Relaxed structures: Hf3CN2

In Hf3CN2, every Hf atom was replaced by Ti or Zr. Each began in the structure of Hf3CN2, and the atoms and the lattice relaxed within its symmetry.

Hf3CN2 (P-3m1), relaxed in SCAN (VASP):
{"group": "P-3m1", "cell": {"a": 3.213, "c": 7.84}, "sites": [["C", "1b", 0, 0, 0.5], ["Hf", "1a", 0, 0, 0], ["Hf", "2d", "1/3", "2/3", 0.3368], ["N", "2d", "1/3", "2/3", 0.84]]}

Zr3CN2 (P-3m1), relaxed in SCAN (VASP):
{"group": "P-3m1", "cell": {"a": 3.275, "c": 7.999}, "sites": [["C", "1b", 0, 0, 0.5], ["N", "2d", "1/3", "2/3", 0.8398], ["Zr", "1a", 0, 0, 0], ["Zr", "2d", "1/3", "2/3", 0.3356]]}

Ti3CN2 (P-3m1), held on the lattice of Hf3CN2, relaxed in PBE (VASP):
{"group": "P-3m1", "cell": {"a": 3.24, "c": 7.907}, "sites": [["C", "1b", 0, 0, 0.5], ["N", "2d", "1/3", "2/3", 0.8407], ["Ti", "1a", 0, 0, 0], ["Ti", "2d", "1/3", "2/3", 0.3393]]}

Ti3CN2 (P-3m1), held on the lattice of Hf3CN2, relaxed in PBEsol (Quantum ESPRESSO):
{"group": "P-3m1", "cell": {"a": 3.213, "c": 7.84}, "sites": [["C", "1b", 0, 0, 0.5], ["N", "2d", "1/3", "2/3", 0.84], ["Ti", "1a", 0, 0, 0], ["Ti", "2d", "1/3", "2/3", 0.3381]]}
